Relaxed structures: Ge2SeTe

The amount of Bi in strained Ge2SeTe was varied, by putting it in place of one Te atom in cells of 36 and 16 atoms. In each cell the atoms and the lattice normal to the strained plane relaxed.

Ge2SeTe (Cm), under -1% of biaxial strain in the (010) plane ({11-20} on the underlying hexagonal axes), relaxed in PBEsol (GPAW):
{"group": "Cm", "cell": {"a": 7.115, "b": 4.057, "c": 6.908, "beta": 109.09}, "sites": [["Ge", "2a", 0.0046, 0, 0.0164], ["Ge", "2a", 0.4952, 0, 0.4832], ["Se", "2a", 0.2845, 0.5, 0.2616], ["Te", "2a", 0.2787, 0, 0.7598]]}

Ge2SeTe (Cm), under -1% of biaxial strain in the (010) plane ({11-20} on the underlying hexagonal axes), relaxed in r2SCAN (VASP):
{"group": "Cm", "cell": {"a": 7.115, "b": 4.144, "c": 6.908, "beta": 109.09}, "sites": [["Ge", "2a", 0.0017, 0, 0.9851], ["Ge", "2a", 0.0081, 0.5, 0.5168], ["Se", "2a", 0.2091, 0, 0.7372], ["Te", "2a", 0.218, 0.5, 0.2398]]}

Ge2SeTe (Cm), under -1% of biaxial strain in the (010) plane ({11-20} on the underlying hexagonal axes), relaxed in LDA (CP2K):
{"group": "Cm", "cell": {"a": 7.115, "b": 4.035, "c": 6.908, "beta": 109.09}, "sites": [["Ge", "2a", 0.0017, 0, 0.0166], ["Ge", "2a", 0.4921, 0, 0.4822], ["Se", "2a", 0.2878, 0.5, 0.2618], ["Te", "2a", 0.2814, 0, 0.7604]]}

Bi substituting for Te in Ge2SeTe (Cm), under -1% of biaxial strain in the (010) plane ({11-20} on the underlying hexagonal axes), 11.1% Bi, relaxed in PBEsol (GPAW):
36
Lattice="5.7453 3.3608 6.0858 5.7453 3.3608 -6.0858 -9.2342 6.7249 0" pbc="T T T"
Te -4.624 8.606 -4.054
Ge -0.144 10.074 -4.068
Se -0.018 5.274 -4.05
Ge -2.203 6.738 -4.039
Se 1.148 1.914 -2.026
Ge -1.066 3.402 -2.029
Te -3.475 5.235 -2.023
Te 3.44 5.224 -2.032
Ge 1.04 6.685 -2.001
Ge 7.958 6.694 -2.038
Se -1.193 8.652 -2.02
Ge -3.405 10.12 -2.044
Te -2.323 1.885 0
Ge 2.181 3.33 0
Se -0.021 5.248 0
Se -6.933 5.304 0
Se 6.927 5.26 0
Ge -2.24 6.747 0
Ge 4.686 6.743 0
Ge -9.131 6.776 0
Te -4.627 8.595 0
Bi 2.287 8.597 0
Ge -0.2 9.993 0
Ge 6.758 10.056 0
Se 1.148 1.914 2.026
Ge -1.066 3.402 2.029
Te -3.475 5.235 2.023
Te 3.44 5.224 2.032
Ge 1.04 6.685 2.001
Ge 7.958 6.694 2.038
Se -1.193 8.652 2.02
Ge -3.405 10.12 2.044
Se -0.018 5.274 4.05
Ge -2.203 6.738 4.039
Te -4.624 8.606 4.054
Ge -0.144 10.074 4.068

Bi substituting for Te in Ge2SeTe (Cm), under -1% of biaxial strain in the (010) plane ({11-20} on the underlying hexagonal axes), 11.1% Bi, relaxed in r2SCAN (VASP):
36
Lattice="5.7453 3.3608 6.2251 5.7453 3.3608 -6.2251 -9.2342 6.7249 0" pbc="T T T"
Ge -0.13 10.052 -4.159
Se -0.02 5.321 -4.135
Ge -2.206 6.697 -4.129
Te -4.617 8.632 -4.138
Se 1.142 1.959 -2.071
Ge -1.062 3.362 -2.077
Te 3.436 5.246 -2.079
Te -3.478 5.257 -2.07
Ge 7.965 6.667 -2.083
Ge -3.407 10.081 -2.088
Ge 1.032 6.667 -2.043
Se -1.194 8.698 -2.049
Te -2.325 1.906 0
Ge 2.183 3.306 0
Se -0.03 5.294 0
Se 6.946 5.289 0
Se -6.929 5.357 0
Ge -9.12 6.735 0
Ge -2.243 6.704 0
Ge 4.651 6.686 0
Te -4.637 8.619 0
Bi 2.31 8.605 0
Ge -0.213 9.962 0
Ge 6.762 10.027 0
Ge 1.032 6.667 2.043
Se -1.194 8.698 2.049
Se 1.142 1.959 2.071
Ge -1.062 3.362 2.077
Te 3.436 5.246 2.079
Te -3.478 5.257 2.07
Ge 7.965 6.667 2.083
Ge -3.407 10.081 2.088
Se -0.02 5.321 4.135
Ge -2.206 6.697 4.129
Te -4.617 8.632 4.138
Ge -0.13 10.052 4.159

Bi substituting for Te in Ge2SeTe (Cm), under -1% of biaxial strain in the (010) plane ({11-20} on the underlying hexagonal axes), 11.1% Bi, relaxed in LDA (CP2K):
36
Lattice="5.7453 3.3608 6.0455 5.7453 3.3608 -6.0455 -9.2342 6.7249 0" pbc="T T T"
Se -0.023 5.302 -4.02
Ge -2.201 6.714 -4.021
Te -4.627 8.626 -4.026
Ge -0.143 10.051 -4.036
Se 1.141 1.936 -2.012
Ge -1.059 3.38 -2.018
Te 3.439 5.24 -2.018
Te -3.476 5.254 -2.011
Ge 1.043 6.667 -1.981
Ge 7.952 6.671 -2.019
Se -1.197 8.672 -2.007
Ge -3.395 10.102 -2.024
Te -2.324 1.903 0
Ge 2.179 3.309 0
Se -6.936 5.326 0
Se -0.028 5.273 0
Se 6.915 5.284 0
Ge -2.232 6.728 0
Ge 4.685 6.727 0
Ge -9.122 6.756 0
Te -4.632 8.614 0
Bi 2.285 8.61 0
Ge -0.181 9.972 0
Ge 6.76 10.037 0
Se 1.141 1.936 2.012
Ge -1.059 3.38 2.018
Te 3.439 5.24 2.018
Te -3.476 5.254 2.011
Ge 1.043 6.667 1.981
Ge 7.952 6.671 2.019
Se -1.197 8.672 2.007
Ge -3.395 10.102 2.024
Se -0.023 5.302 4.02
Ge -2.201 6.714 4.021
Te -4.627 8.626 4.026
Ge -0.143 10.051 4.036

Bi substituting for Te in Ge2SeTe (Cm), under -1% of biaxial strain in the (010) plane ({11-20} on the underlying hexagonal axes), 25% Bi, relaxed in PBEsol (GPAW):
16
Lattice="6.9083 -0.0011 -4.0454 -6.9083 0.0011 -4.0454 4.5823 6.7227 0" pbc="T T T"
Se 1.141 1.924 -6.07
Ge -1.074 3.393 -6.055
Te 3.441 5.231 -6.073
Ge 7.943 6.704 -6.078
Ge -6.809 0.042 -4.045
Ge 0.096 0.035 -4.045
Bi -2.305 1.826 -4.045
Te 4.6 1.88 -4.045
Ge 2.184 3.336 -4.045
Ge 9.118 3.328 -4.045
Se -0.027 5.269 -4.045
Se 6.894 5.257 -4.045
Se 1.141 1.924 -2.021
Ge -1.074 3.393 -2.036
Te 3.441 5.231 -2.017
Ge 7.943 6.704 -2.013

Bi substituting for Te in Ge2SeTe (Cm), under -1% of biaxial strain in the (010) plane ({11-20} on the underlying hexagonal axes), 25% Bi, relaxed in r2SCAN (VASP):
16
Lattice="6.9083 -0.0011 -4.1398 -6.9083 0.0011 -4.1398 4.5823 6.7227 0" pbc="T T T"
Se 1.141 1.982 -6.224
Ge -1.077 3.344 -6.208
Te 3.443 5.257 -6.213
Ge 7.942 6.675 -6.239
Ge -6.81 0.002 -4.14
Bi -2.296 1.843 -4.14
Te 4.598 1.911 -4.14
Ge 2.187 3.314 -4.14
Ge 9.111 3.29 -4.14
Se -0.031 5.319 -4.14
Se 6.897 5.307 -4.14
Ge 4.68 6.7 -4.14
Se 1.141 1.982 -2.055
Ge -1.077 3.344 -2.072
Te 3.443 5.257 -2.067
Ge 7.942 6.675 -2.041

Bi substituting for Te in Ge2SeTe (Cm), under -1% of biaxial strain in the (010) plane ({11-20} on the underlying hexagonal axes), 25% Bi, relaxed in LDA (CP2K):
16
Lattice="6.9083 -0.0011 -4.0216 -6.9083 0.0011 -4.0216 4.5823 6.7227 0" pbc="T T T"
Se 1.135 1.951 -6.033
Ge -1.07 3.366 -6.013
Te 3.439 5.25 -6.039
Ge 7.943 6.682 -6.044
Ge -6.8 0.021 -4.022
Ge 0.103 0.018 -4.022
Bi -2.307 1.84 -4.022
Te 4.597 1.902 -4.022
Ge 2.186 3.315 -4.022
Ge 9.128 3.3 -4.022
Se -0.034 5.295 -4.022
Se 6.885 5.286 -4.022
Se 1.135 1.951 -2.01
Ge -1.07 3.366 -2.03
Te 3.439 5.25 -2.004
Ge 7.943 6.682 -1.999
